Relaxed structures: TaNbC

The Nb and Ta atoms of TaNbC were arranged in different patterns on the sites that they share. All patterns used one cell of 12 atoms with 8 of these sites, and the atoms and the lattice relaxed.

TaNbC (Cm), relaxed in PBE:
{"group": "Cm", "cell": {"a": 5.422, "b": 3.13, "c": 4.975, "beta": 90.01}, "sites": [["C", "2a", 0.4998, 0.5, 0.0012], ["Nb", "2a", 0.1663, 0.5, 0.7479], ["Ta", "2a", 0.3333, 0, 0.2503]]}
